LiMnTaO4 (P4322)

The starting structure is that of LiZnNbO4 (P4322), with Zn replaced by Mn, and Nb replaced by Ta.

Method
VASP relaxed the atoms and the lattice in PBE+U, with PBE PAW potentials (Li_sv, O, Mn_pv, Ta_pv), a 520 eV cutoff, Gaussian smearing of 0.05 eV, U = 3.9 eV on Mn d and 4×4×3 k-points along the computed cell's own vectors. r2SCAN was run once at that geometry, with no U, from the same starting spins. The spins are collinear and spin–orbit coupling is left out, so no moment has an orbital part. An atom's moment is the part within a sphere round it, so the atoms' moments needn't add up to the cell's. In a test, such moments on V to Ni lay typically 0.2 to 0.4 μB from measured ordered moments. In a test, a search of spin orders like the one below ended with antiparallel spins for three in four known antiferromagnets, and with parallel ones for seven in eight ferromagnets.

Computing times, on virtual CPUs of a shared Intel Xeon server
Method | k-points | Work | Runs | Total CPU time
PBE+U (VASP) | 4×4×3 | 1 cell of 28 atoms, relaxed | 6 | 98 min
r2SCAN (VASP) | 4×4×3 | 1 cell of 28 atoms, fixed geometry | 1 | 35 min
A total includes any relaxation, mostly from another method's geometry, and further runs for band edges, spin states, other properties or references, whose cells and meshes can differ.

The PBE+U formation energy is against the pure elements, each relaxed by the same method but with no U on Mn. It includes the fitted corrections of Wang et al. (2021) that the Materials Project uses: −0.687 eV for each O and −1.668 eV for each Mn. In a test on known compounds, such values lay typically 0.05 eV per atom from measured enthalpies, and over 0.18 in one case of ten. It doesn't show whether the crystal is stable against other compounds.

Results
Property | Method and value
Net spin moment of the 28-atom cell | PBE+U gives 0.00 μB, r2SCAN gives 0.00 μB
Formation energy | PBE+U gives −2.826 eV/atom
Volume | PBE+U gives 12.08 Å³ per atom

In PBE+U the state given has antiparallel spins that cancel, and a gap at the computed k-points. Its spins started with sizes of 5 μB on Mn. The crystal was first relaxed from a start with parallel spins, and two other patterns of signs were then tried at that geometry. The lower lay 9 meV per atom of Mn below the first state, so it was relaxed in its turn and is the one given. The first had parallel spins, with a net moment of 20.00 μB for this cell. So small a difference leaves the true order open. The relaxation kept the symmetry of the atoms and their starting spins. Any distortions of under 0.02 Å were then averaged out.

Structure
The crystal is tetragonal (P4322). Its 28-atom cell in extended XYZ format, in Å:
28
Lattice="6.2575 0 0 0 6.2575 0 0 0 8.6373" pbc="T T T"
Li 1.369 0 2.159
Li 0 1.369 0
Li 0 4.888 4.319
Li 4.888 0 6.478
O 1.702 3.233 4.142
O 3.233 4.555 6.302
O 3.025 1.702 1.983
O 4.555 3.233 4.495
O 4.555 3.025 8.461
O 0.2 4.59 2.123
O 3.025 4.555 2.335
O 3.233 1.702 6.654
O 1.668 0.2 8.601
O 6.058 1.668 6.442
O 4.59 0.2 0.036
O 1.668 6.058 4.355
O 6.058 4.59 6.514
O 4.59 6.058 4.283
O 0.2 1.668 2.195
O 1.702 3.025 0.176
Mn 1.575 1.575 5.398
Mn 1.575 4.682 7.558
Mn 4.682 4.682 1.08
Mn 4.682 1.575 3.239
Ta 4.843 3.129 6.478
Ta 1.415 3.129 2.159
Ta 3.129 4.843 4.319
Ta 3.129 1.415 0

Spin moments in μB, in the same order of atoms:
PBE+U: 0.00 0.00 0.00 0.00 0.01 −0.01 −0.01 −0.01 0.01 0.01 0.01 0.01 −0.01 0.01 0.01 0.01 −0.01 −0.01 −0.01 −0.01 4.58 −4.58 4.58 −4.58 0.00 0.00 0.00 0.00
r2SCAN: 0.00 0.00 0.00 0.00 0.03 −0.03 −0.03 −0.03 0.03 0.02 0.03 0.03 −0.02 0.02 0.02 0.02 −0.02 −0.02 −0.02 −0.03 4.48 −4.48 4.48 −4.48 0.00 0.00 0.00 0.00